Relaxed structures: Mg2PdAu4Zn

One point defect at a time was put into Mg2PdAu4Zn: Zn-on-Mg antisite (next to 8 Au and 4 Zn); Pd-on-Au antisite. The perfect cell has 32 atoms. Its lattice was held, and the atoms relaxed.

Mg2PdAu4Zn (P4/mmm), relaxed in PBEsol:
{"group": "P4/mmm", "cell": {"a": 4.127, "c": 7.592}, "sites": [["Au", "4i", 0, 0.5, 0.2425], ["Mg", "1a", 0, 0, 0], ["Mg", "1d", 0.5, 0.5, 0.5], ["Pd", "1b", 0, 0, 0.5], ["Zn", "1c", 0.5, 0.5, 0]]}

A neutral Zn-on-Mg antisite (next to 8 Au and 4 Zn) in Mg2PdAu4Zn (P4/mmm), 32-atom cell, relaxed in r2SCAN:
{"group": "I4/mmm", "cell": {"a": 8.45, "c": 14.784}, "sites": [["Au", "16n", 0, 0.2467, 0.119], ["Au", "16n", 0, 0.2509, 0.3798], ["Mg", "2b", 0, 0, 0.5], ["Mg", "4c", 0, 0.5, 0], ["Mg", "8f", 0.25, 0.25, 0.25], ["Pd", "4d", 0, 0.5, 0.25], ["Pd", "4e", 0, 0, 0.2512], ["Zn", "2a", 0, 0, 0], ["Zn", "8h", 0.2493, 0.2493, 0.5]]}

A neutral Zn-on-Mg antisite (next to 8 Au and 4 Zn) in Mg2PdAu4Zn (P4/mmm), 32-atom cell, relaxed in PBEsol:
{"group": "I4/mmm", "cell": {"a": 8.254, "c": 15.184}, "sites": [["Au", "16n", 0, 0.2474, 0.1199], ["Au", "16n", 0, 0.2505, 0.3789], ["Mg", "2b", 0, 0, 0.5], ["Mg", "4c", 0, 0.5, 0], ["Mg", "8f", 0.25, 0.25, 0.25], ["Pd", "4d", 0, 0.5, 0.25], ["Pd", "4e", 0, 0, 0.2506], ["Zn", "2a", 0, 0, 0], ["Zn", "8h", 0.2495, 0.2495, 0]]}

A neutral Pd-on-Au antisite in Mg2PdAu4Zn (P4/mmm), 32-atom cell, relaxed in r2SCAN:
32
Lattice="0 8.45 0 -8.45 0 0 4.225 4.225 7.392" pbc="T T T"
Mg -4.225 0.006 0.01
Zn -6.362 2.112 0.031
Zn -2.088 2.112 0.031
Mg -4.225 4.219 0.01
Mg 0 4.23 0.005
Zn -6.343 6.337 0.001
Zn -2.107 6.337 0.001
Mg 0 8.445 0.005
Pd 0 2.112 1.688
Au -4.225 2.112 1.8
Au -6.358 4.207 1.788
Au -2.092 4.207 1.788
Au -4.225 6.337 1.766
Au 0 6.337 1.789
Au -6.358 8.468 1.788
Au -2.092 8.468 1.788
Mg -2.05 2.112 3.667
Mg 2.05 2.112 3.667
Pd -4.225 4.242 3.694
Pd 0 4.217 3.694
Mg -6.33 6.337 3.7
Mg -2.12 6.337 3.7
Pd -4.225 8.433 3.694
Pd 0 8.458 3.694
Au -2.111 4.22 5.606
Au 2.111 4.22 5.606
Au -4.225 6.337 5.643
Au 0 6.337 5.632
Au -2.111 8.455 5.606
Au 2.111 8.455 5.606
Au -4.225 10.562 5.581
Au 0 10.562 5.623

A neutral Pd-on-Au antisite in Mg2PdAu4Zn (P4/mmm), 32-atom cell, relaxed in PBEsol:
32
Lattice="0 8.2538 0 -8.2538 0 0 4.1269 4.1269 7.5921" pbc="T T T"
Mg -4.127 0.005 0.007
Mg 0 0.007 0.009
Zn -6.22 2.063 0.034
Zn -2.033 2.063 0.034
Mg -4.127 4.122 0.007
Mg 0 4.12 0.009
Zn -6.191 6.19 0
Zn -2.063 6.19 0
Pd 0 2.063 1.778
Au -6.206 4.112 1.846
Au -2.048 4.112 1.846
Au -4.127 6.19 1.834
Au 0 6.19 1.842
Au -6.206 8.269 1.846
Au -2.048 8.269 1.846
Au -4.127 2.063 1.854
Mg -2.018 2.063 3.77
Mg 2.018 2.063 3.77
Pd -4.127 4.132 3.796
Pd 0 4.126 3.79
Mg -6.189 6.19 3.796
Mg -2.064 6.19 3.796
Pd -4.127 8.249 3.796
Pd 0 8.255 3.79
Au -2.062 4.125 5.747
Au 2.062 4.125 5.747
Au -2.062 8.255 5.747
Au 2.062 8.255 5.747
Au -4.127 10.317 5.738
Au -4.127 6.19 5.762
Au 0 6.19 5.769
Au 0 10.317 5.752
